Relaxed structures: ZrSiC2

In strained ZrSiC2, one C atom in 14 (next to 1 Si) was replaced by B, N or As. All runs used one cell of 28 atoms, in which the atoms and the lattice normal to the strained plane relaxed.

B substituting for C (next to 1 Si) in ZrSiC2 (R3m), under +3.6% of biaxial strain in the (0001) plane (on the ordered crystal's own axes), 1 in 14, spin-polarized, relaxed in PBEsol (GPAW):
{"group": "R3", "cell": {"a": 9.001, "c": 16.665}, "sites": [["B", "3a", 0, 0, 0.6288], ["C", "3a", 0, 0, 0.1525], ["C", "9b", 0.0465, 0.8079, 0.3001], ["C", "9b", 0.0475, 0.8087, 0.82], ["C", "9b", 0.1383, 0.4229, 0.1494], ["C", "9b", 0.1443, 0.4293, 0.6334], ["Si", "3a", 0, 0, 0.5103], ["Si", "9b", 0.0472, 0.8099, 0.1864], ["Si", "9b", 0.1429, 0.4291, 0.5198], ["Zr", "3a", 0, 0, 0.0185], ["Zr", "9b", 0.0491, 0.8052, 0.6875], ["Zr", "9b", 0.1415, 0.4286, 0.0166]]}

N substituting for C (next to 1 Si) in ZrSiC2 (R3m), under +3.6% of biaxial strain in the (0001) plane (on the ordered crystal's own axes), 1 in 14, spin-polarized, relaxed in PBEsol (GPAW):
{"group": "R3", "cell": {"a": 9.001, "c": 16.456}, "sites": [["C", "3a", 0, 0, 0.1522], ["C", "9b", 0.048, 0.8086, 0.3011], ["C", "9b", 0.0487, 0.8106, 0.8175], ["C", "9b", 0.1434, 0.4266, 0.6343], ["C", "9b", 0.1454, 0.4315, 0.1534], ["N", "3a", 0, 0, 0.6302], ["Si", "3a", 0, 0, 0.5173], ["Si", "9b", 0.0467, 0.8087, 0.1858], ["Si", "9b", 0.1436, 0.4281, 0.5189], ["Zr", "3a", 0, 0, 0.0172], ["Zr", "9b", 0.0463, 0.8125, 0.6821], ["Zr", "9b", 0.1429, 0.4282, 0.018]]}

As substituting for C (next to 1 Si) in ZrSiC2 (R3m), under +3.6% of biaxial strain in the (0001) plane (on the ordered crystal's own axes), 1 in 14, relaxed in PBEsol (GPAW):
{"group": "R3", "cell": {"a": 9.001, "c": 16.985}, "sites": [["As", "3a", 0, 0, 0.6226], ["C", "3a", 0, 0, 0.1524], ["C", "9b", 0.0444, 0.8048, 0.2994], ["C", "9b", 0.0461, 0.8096, 0.8236], ["C", "9b", 0.1338, 0.4175, 0.1475], ["C", "9b", 0.1442, 0.4302, 0.634], ["Si", "3a", 0, 0, 0.4839], ["Si", "9b", 0.0471, 0.8101, 0.1877], ["Si", "9b", 0.1443, 0.4314, 0.5218], ["Zr", "3a", 0, 0, 0.0188], ["Zr", "9b", 0.0546, 0.7893, 0.6945], ["Zr", "9b", 0.1418, 0.4326, 0.0156]]}
